Relaxed structures: SnGe5Si2

One point defect at a time was put into SnGe5Si2: Si vacancy (site 2 of 2); Si-on-Sn antisite; Ge-on-Sn antisite. The perfect cell has 32 atoms. Its lattice was held, and the atoms relaxed.

SnGe5Si2 (Pm), relaxed in r2SCAN:
{"group": "Pm", "cell": {"a": 6.662, "b": 4.027, "c": 6.997, "beta": 90.06}, "sites": [["Ge", "1a", 0.4343, 0, 0.3327], ["Ge", "1b", 0.0715, 0.5, 0.848], ["Ge", "1b", 0.4394, 0.5, 0.8331], ["Ge", "1b", 0.5683, 0.5, 0.1677], ["Ge", "1b", 0.9428, 0.5, 0.1715], ["Si", "1a", 0.0693, 0, 0.3206], ["Si", "1a", 0.5433, 0, 0.6643], ["Sn", "1a", 0.9311, 0, 0.6621]]}

SnGe5Si2 (Pm), relaxed in PBEsol:
{"group": "Pm", "cell": {"a": 6.642, "b": 4.027, "c": 6.986, "beta": 90.07}, "sites": [["Ge", "1a", 0.4343, 0, 0.3324], ["Ge", "1b", 0.0714, 0.5, 0.8481], ["Ge", "1b", 0.4402, 0.5, 0.8329], ["Ge", "1b", 0.5682, 0.5, 0.168], ["Ge", "1b", 0.9427, 0.5, 0.1721], ["Si", "1a", 0.0692, 0, 0.3206], ["Si", "1a", 0.5429, 0, 0.6641], ["Sn", "1a", 0.931, 0, 0.6619]]}

A neutral Si vacancy (site 2 of 2) in SnGe5Si2 (Pm), 32-atom cell, relaxed in r2SCAN:
31
Lattice="-6.6578 0 -6.9937 6.6653 0 -7.0008 -6.6616 -8.0536 0.0035" pbc="T T T"
Ge -0.422 -2.006 -12.544
Ge -3.791 -4.029 -11.641
Sn -0.14 0 -10.451
Si -2.829 0 -9.431
Sn -0.445 -4.085 -9.284
Sn -7.106 -3.969 -9.28
Si -3.05 -4.041 -9.312
Si 3.672 0 -9.314
Ge -6.226 -6.238 -8.24
Ge -3.653 -1.968 -8.15
Ge 0.435 -1.816 -8.243
Ge -10.315 -6.086 -8.147
Ge -3.758 -6.058 -8.144
Ge 2.904 -1.996 -8.148
Ge 0.538 -6.101 -7.849
Ge -6.123 -1.953 -7.846
Ge -7.079 -6.127 -5.879
Ge -0.418 -1.926 -5.883
Ge -9.588 -6.096 -5.753
Ge -2.913 -6.025 -5.805
Ge -2.927 -1.958 -5.757
Ge 3.749 -2.029 -5.808
Ge -0.426 -6.047 -5.546
Si -6.232 -4.125 -4.736
Si 0.43 -3.929 -4.74
Si 0.449 0 -4.727
Ge 2.866 0 -4.66
Ge -3.795 -4.024 -4.643
Ge -3.95 0 -4.543
Si -3.054 -4.013 -2.315
Sn -0.425 0 -2.298

A neutral Si vacancy (site 2 of 2) in SnGe5Si2 (Pm), 32-atom cell, relaxed in PBEsol:
31
Lattice="-6.638 0 -6.9814 6.6466 0 -6.9896 -6.6423 -8.0539 0.0041" pbc="T T T"
Ge -0.4 -1.993 -12.515
Ge -3.775 -4.025 -11.623
Sn -0.141 0 -10.447
Si -2.792 0 -9.403
Sn -0.437 -4.077 -9.26
Sn -7.079 -3.977 -9.256
Si -3.042 -4.047 -9.296
Si 3.642 0 -9.316
Ge -6.233 -6.279 -8.23
Ge 0.409 -1.775 -8.234
Ge -10.268 -6.085 -8.137
Ge -3.759 -6.064 -8.132
Ge -3.626 -1.969 -8.141
Ge 2.883 -1.99 -8.136
Ge 0.547 -6.104 -7.837
Ge -6.095 -1.95 -7.833
Ge -7.063 -6.13 -5.862
Ge -0.421 -1.924 -5.866
Ge -2.893 -6.03 -5.798
Ge 3.75 -2.024 -5.802
Ge -9.567 -6.097 -5.738
Ge -2.925 -1.957 -5.742
Ge -0.404 -6.061 -5.53
Si -6.213 -4.125 -4.726
Si 0.429 -3.929 -4.73
Si 0.453 0 -4.713
Ge -3.779 -4.029 -4.637
Ge -3.982 0 -4.557
Ge 2.871 0 -4.643
Si -3.046 -4.007 -2.31
Sn -0.435 0 -2.297

A neutral Si-on-Sn antisite in SnGe5Si2 (Pm), 32-atom cell, relaxed in r2SCAN:
32
Lattice="-6.6578 0 -6.9937 6.6653 0 -7.0008 -6.6616 -8.0536 0.0035" pbc="T T T"
Ge -3.769 -4.032 -11.666
Si 0.503 0 -11.742
Sn -7.113 -4.039 -9.355
Sn -0.451 -4.015 -9.359
Sn -0.439 0 -9.354
Si -3.047 -4.01 -9.339
Si -3.022 0 -9.342
Si 3.802 0 -9.345
Ge 0.4 -6.16 -8.166
Ge -10.443 -6.062 -8.175
Ge -3.679 -6.053 -8.166
Ge -3.781 -1.991 -8.179
Ge 2.983 -2 -8.17
Ge -6.261 -1.893 -8.163
Ge -6.143 -6.052 -8.029
Ge 0.519 -2.002 -8.033
Ge -7.043 -6.052 -5.757
Ge -2.883 -6.051 -5.805
Ge -0.378 -6.078 -5.841
Ge -9.546 -6.04 -5.835
Ge -7.039 -1.976 -5.837
Ge -2.885 -2.014 -5.838
Ge -0.382 -2.002 -5.76
Ge 3.779 -2.002 -5.808
Si 0.454 -4.055 -4.777
Si -6.208 -3.998 -4.774
Ge -3.773 -4.022 -4.668
Ge -3.719 0 -4.647
Si 0.394 0 -4.592
Ge 2.851 0 -4.641
Si -0.448 0 -2.363
Si -3.051 -4.044 -2.342

A neutral Si-on-Sn antisite in SnGe5Si2 (Pm), 32-atom cell, relaxed in PBEsol:
32
Lattice="-6.638 0 -6.9814 6.6466 0 -6.9896 -6.6423 -8.0539 0.0041" pbc="T T T"
Si 0.506 0 -11.722
Ge -3.756 -4.033 -11.646
Sn -7.092 -4.044 -9.341
Si -3.041 -4.009 -9.324
Sn -0.45 -4.01 -9.345
Si -3.018 0 -9.328
Sn -0.44 0 -9.343
Si 3.793 0 -9.332
Ge 0.396 -6.161 -8.154
Ge -10.412 -6.062 -8.16
Ge -3.657 -6.054 -8.152
Ge -3.77 -1.991 -8.164
Ge 2.985 -2 -8.157
Ge -6.246 -1.893 -8.15
Ge -6.12 -6.055 -8.012
Ge 0.522 -1.999 -8.017
Ge -2.874 -6.052 -5.792
Ge -0.376 -6.08 -5.829
Ge -9.519 -6.039 -5.825
Ge -7.018 -1.974 -5.825
Ge -2.877 -2.014 -5.829
Ge 3.768 -2.002 -5.796
Ge -7.023 -6.052 -5.742
Ge -0.381 -2.002 -5.747
Si 0.452 -4.057 -4.77
Si -6.191 -3.997 -4.766
Ge -3.76 -4.021 -4.66
Ge -3.703 0 -4.638
Si 0.39 0 -4.584
Ge 2.839 0 -4.636
Si -0.45 0 -2.364
Si -3.046 -4.045 -2.339

A neutral Ge-on-Sn antisite in SnGe5Si2 (Pm), 32-atom cell, relaxed in r2SCAN:
32
Lattice="-6.6578 0 -6.9937 6.6653 0 -7.0008 -6.6616 -8.0536 0.0035" pbc="T T T"
Ge -3.768 -4.031 -11.665
Si 0.496 0 -11.743
Sn -7.113 -4.039 -9.356
Sn -0.452 -4.015 -9.36
Sn -0.442 0 -9.355
Si -3.045 -4.013 -9.34
Si -3.026 0 -9.342
Si 3.764 0 -9.346
Ge -10.433 -6.058 -8.171
Ge -3.688 -6.051 -8.166
Ge -3.771 -1.996 -8.175
Ge 2.973 -2.003 -8.169
Ge 0.416 -6.131 -8.144
Ge -6.245 -1.923 -8.141
Ge -6.15 -6.05 -8.034
Ge 0.512 -2.003 -8.038
Ge -0.378 -6.071 -5.832
Ge -9.543 -6.039 -5.831
Ge -7.042 -6.049 -5.764
Ge -2.88 -6.05 -5.808
Ge -7.039 -1.983 -5.829
Ge -2.882 -2.014 -5.835
Ge -0.381 -2.005 -5.767
Ge 3.781 -2.004 -5.812
Si 0.456 -4.05 -4.773
Si -6.205 -4.004 -4.769
Ge -3.771 -4.023 -4.668
Ge -3.728 0 -4.651
Si 0.408 0 -4.628
Ge 2.859 0 -4.647
Ge -0.452 0 -2.366
Si -3.049 -4.041 -2.343

A neutral Ge-on-Sn antisite in SnGe5Si2 (Pm), 32-atom cell, relaxed in PBEsol:
32
Lattice="-6.638 0 -6.9814 6.6466 0 -6.9896 -6.6423 -8.0539 0.0041" pbc="T T T"
Si 0.497 0 -11.724
Ge -3.755 -4.031 -11.646
Sn -7.093 -4.043 -9.343
Si -3.039 -4.012 -9.325
Sn -0.451 -4.011 -9.347
Si -3.021 0 -9.328
Sn -0.443 0 -9.343
Si 3.752 0 -9.332
Ge -10.4 -6.058 -8.156
Ge -3.668 -6.051 -8.152
Ge -3.758 -1.996 -8.16
Ge 2.974 -2.003 -8.156
Ge 0.413 -6.13 -8.131
Ge -6.229 -1.923 -8.127
Ge -6.128 -6.053 -8.018
Ge 0.514 -2.001 -8.022
Ge -0.376 -6.072 -5.82
Ge -9.516 -6.039 -5.82
Ge -2.872 -6.05 -5.795
Ge -7.018 -1.982 -5.816
Ge -2.874 -2.015 -5.825
Ge -0.38 -2.005 -5.754
Ge 3.77 -2.004 -5.799
Ge -7.022 -6.049 -5.75
Si 0.454 -4.051 -4.766
Si -6.188 -4.003 -4.761
Ge -3.759 -4.023 -4.66
Ge -3.714 0 -4.642
Si 0.405 0 -4.62
Ge 2.849 0 -4.642
Ge -0.453 0 -2.366
Si -3.043 -4.042 -2.34
